Relaxed structures: Ta4VGe3

One point defect at a time was put into Ta4VGe3: Ge vacancy (next to 2 Ge and 8 Ta); Ge-on-Ta antisite. The perfect cell has 32 atoms. Its lattice was held, and the atoms relaxed.

Ta4VGe3 (C2/c), relaxed in r2SCAN:
{"group": "C2/c", "cell": {"a": 11.235, "b": 10.058, "c": 5.005, "beta": 116.46}, "sites": [["Ge", "4e", 0, 0.0001, 0.75], ["Ge", "8f", 0.1595, 0.3405, 0.1593], ["Ta", "8f", 0.078, 0.2229, 0.5778], ["Ta", "8f", 0.223, 0.078, 0.2231], ["V", "4e", 0, 0.4999, 0.25]]}

Ta4VGe3 (C2/c), relaxed in PBEsol:
{"group": "C2/c", "cell": {"a": 11.18, "b": 10.01, "c": 4.98, "beta": 116.45}, "sites": [["Ge", "4e", 0, 0, 0.25], ["Ge", "8f", 0.1593, 0.3407, 0.1594], ["Ta", "8f", 0.0782, 0.2232, 0.5783], ["Ta", "8f", 0.2232, 0.0782, 0.2233], ["V", "4e", 0, 0.4999, 0.75]]}

A neutral Ge vacancy (next to 2 Ge and 8 Ta) in Ta4VGe3 (C2/c), 32-atom cell, relaxed in r2SCAN:
{"group": "C2", "cell": {"a": 11.235, "b": 10.058, "c": 10.011, "beta": 116.46}, "sites": [["Ge", "2a", 0, 0.9995, 0], ["Ge", "4c", 0.0006, 0.0002, 0.7351], ["Ge", "4c", 0.1566, 0.6559, 0.4534], ["Ge", "4c", 0.1575, 0.3423, 0.2043], ["Ge", "4c", 0.1587, 0.3413, 0.7041], ["Ge", "4c", 0.1597, 0.6605, 0.9551], ["Ta", "4c", 0.078, 0.7785, 0.1644], ["Ta", "4c", 0.0782, 0.2193, 0.4195], ["Ta", "4c", 0.0785, 0.2212, 0.9151], ["Ta", "4c", 0.0788, 0.7811, 0.6584], ["Ta", "4c", 0.2183, 0.9204, 0.4888], ["Ta", "4c", 0.2195, 0.0781, 0.7281], ["Ta", "4c", 0.221, 0.0786, 0.2362], ["Ta", "4c", 0.2224, 0.9229, 0.9871], ["V", "2a", 0, 0.501, 0], ["V", "2b", 0, 0.4985, 0.5], ["V", "4c", 0.0018, 0.5003, 0.7513]]}

A neutral Ge vacancy (next to 2 Ge and 8 Ta) in Ta4VGe3 (C2/c), 32-atom cell, relaxed in PBEsol:
{"group": "C2", "cell": {"a": 11.18, "b": 10.01, "c": 9.961, "beta": 116.45}, "sites": [["Ge", "2a", 0, 0.9995, 0], ["Ge", "4c", 0.0007, 0.0001, 0.7345], ["Ge", "4c", 0.1566, 0.656, 0.4533], ["Ge", "4c", 0.1575, 0.3423, 0.204], ["Ge", "4c", 0.1588, 0.3414, 0.7042], ["Ge", "4c", 0.1597, 0.6604, 0.9551], ["Ta", "4c", 0.078, 0.7782, 0.1647], ["Ta", "4c", 0.0784, 0.2196, 0.4198], ["Ta", "4c", 0.0786, 0.2214, 0.9147], ["Ta", "4c", 0.079, 0.7807, 0.6583], ["Ta", "4c", 0.2186, 0.9204, 0.4892], ["Ta", "4c", 0.2199, 0.0783, 0.7282], ["Ta", "4c", 0.2212, 0.0787, 0.2366], ["Ta", "4c", 0.2226, 0.9226, 0.9869], ["V", "2a", 0, 0.5011, 0], ["V", "2b", 0, 0.4985, 0.5], ["V", "4c", 0.002, 0.5002, 0.7514]]}

A neutral Ge-on-Ta antisite in Ta4VGe3 (C2/c), 32-atom cell, relaxed in r2SCAN:
32
Lattice="-5.0292 5.0292 2.5027 5.0292 5.0292 2.5027 0 0 -10.0107" pbc="T T T"
Ge 0.661 2.785 -7.512
Ge -1.713 3.431 -7.505
Ta 2.839 4.229 -7.498
Ge -4.973 5.035 -6.233
V 0.011 5.045 -6.231
Ta -0.697 2.217 -5.085
Ta -2.749 4.163 -5.008
Ta 2.796 5.775 -5.027
Ge -1.686 6.579 -4.999
Ta 0.724 7.769 -5.01
Ge 1.649 3.413 -4.864
Ge -4.981 5.015 -3.783
V 0.001 5.018 -3.761
Ta 0.758 2.232 -2.503
Ge -1.612 3.396 -2.513
Ta 2.803 4.226 -2.502
Ta -2.775 5.771 -2.493
Ge 1.622 6.596 -2.493
Ta -0.789 7.779 -2.538
V -0.03 5.036 -1.258
Ge 1.63 3.444 -0.148
Ta -2.781 4.233 0
Ta 2.792 5.8 0.029
Ge -1.627 6.632 -0.008
Ta 0.763 7.787 0.005
Ta -0.72 2.239 0.077
V -0.017 5.059 1.242
Ge -0.004 10.031 1.252
Ta -2.782 5.81 2.491
Ge 1.627 6.623 2.495
Ta -0.8 7.784 2.536
Ge 0.004 10.042 3.763

A neutral Ge-on-Ta antisite in Ta4VGe3 (C2/c), 32-atom cell, relaxed in PBEsol:
32
Lattice="-5.0048 5.0048 2.4902 5.0048 5.0048 2.4902 0 0 -9.9609" pbc="T T T"
Ge 0.671 2.73 -7.477
Ge -1.703 3.42 -7.468
Ta 2.819 4.21 -7.464
Ge -4.954 5.01 -6.202
V 0.008 5.018 -6.204
Ta -0.7 2.209 -5.055
Ta -2.733 4.142 -4.983
Ta 2.777 5.755 -5
Ge -1.677 6.548 -4.974
Ta 0.721 7.73 -4.983
Ge 1.638 3.401 -4.849
Ge -4.959 4.991 -3.764
V -0.001 4.993 -3.741
Ta 0.761 2.225 -2.49
Ge -1.602 3.382 -2.499
Ta 2.789 4.204 -2.491
Ta -2.76 5.747 -2.481
Ge 1.611 6.562 -2.482
Ta -0.787 7.741 -2.522
V -0.031 5.012 -1.255
Ge 1.62 3.433 -0.139
Ta -2.762 4.211 0.001
Ta 2.778 5.776 0.026
Ge -1.616 6.599 -0.005
Ta 0.763 7.75 0.004
Ta -0.722 2.231 0.071
V -0.017 5.033 1.241
Ge -0.002 9.983 1.246
Ta -2.77 5.789 2.483
Ge 1.617 6.59 2.484
Ta -0.796 7.744 2.521
Ge 0.005 9.994 3.744
